Relaxed structures: MgYPd2

One point defect at a time was put into MgYPd2: Mg vacancy; Y vacancy. The perfect cell has 32 atoms. Its lattice was held, and the atoms relaxed.

A neutral Mg vacancy in MgYPd2 (P4/mmm), 32-atom cell, relaxed in r2SCAN:
{"group": "I4/mmm", "cell": {"a": 9.569, "c": 13.061}, "sites": [["Mg", "2b", 0, 0, 0.5], ["Mg", "4c", 0, 0.5, 0], ["Mg", "8h", 0.2495, 0.2495, 0], ["Pd", "16n", 0, 0.2446, 0.386], ["Pd", "16n", 0, 0.2566, 0.1115], ["Y", "4d", 0, 0.5, 0.25], ["Y", "4e", 0, 0, 0.2338], ["Y", "8f", 0.25, 0.25, 0.25]]}

A neutral Mg vacancy in MgYPd2 (P4/mmm), 32-atom cell, relaxed in PBEsol:
{"group": "I4/mmm", "cell": {"a": 9.504, "c": 12.932}, "sites": [["Mg", "2b", 0, 0, 0.5], ["Mg", "4c", 0, 0.5, 0], ["Mg", "8h", 0.2492, 0.2492, 0], ["Pd", "16n", 0, 0.245, 0.385], ["Pd", "16n", 0, 0.2555, 0.1124], ["Y", "4d", 0, 0.5, 0.25], ["Y", "4e", 0, 0, 0.2344], ["Y", "8f", 0.25, 0.25, 0.25]]}

A neutral Y vacancy in MgYPd2 (P4/mmm), 32-atom cell, relaxed in r2SCAN:
{"group": "I4/mmm", "cell": {"a": 9.569, "c": 13.061}, "sites": [["Mg", "4d", 0, 0.5, 0.25], ["Mg", "4e", 0, 0, 0.2386], ["Mg", "8f", 0.25, 0.25, 0.25], ["Pd", "16n", 0, 0.2494, 0.3706], ["Pd", "16n", 0, 0.2601, 0.1471], ["Y", "2b", 0, 0, 0.5], ["Y", "4c", 0, 0.5, 0], ["Y", "8h", 0.2265, 0.2265, 0]]}

A neutral Y vacancy in MgYPd2 (P4/mmm), 32-atom cell, relaxed in PBEsol:
{"group": "I4/mmm", "cell": {"a": 9.504, "c": 12.932}, "sites": [["Mg", "4d", 0, 0.5, 0.25], ["Mg", "4e", 0, 0, 0.239], ["Mg", "8f", 0.25, 0.25, 0.25], ["Pd", "16n", 0, 0.2496, 0.371], ["Pd", "16n", 0, 0.2596, 0.1454], ["Y", "2b", 0, 0, 0.5], ["Y", "4c", 0, 0.5, 0], ["Y", "8h", 0.2281, 0.2281, 0]]}
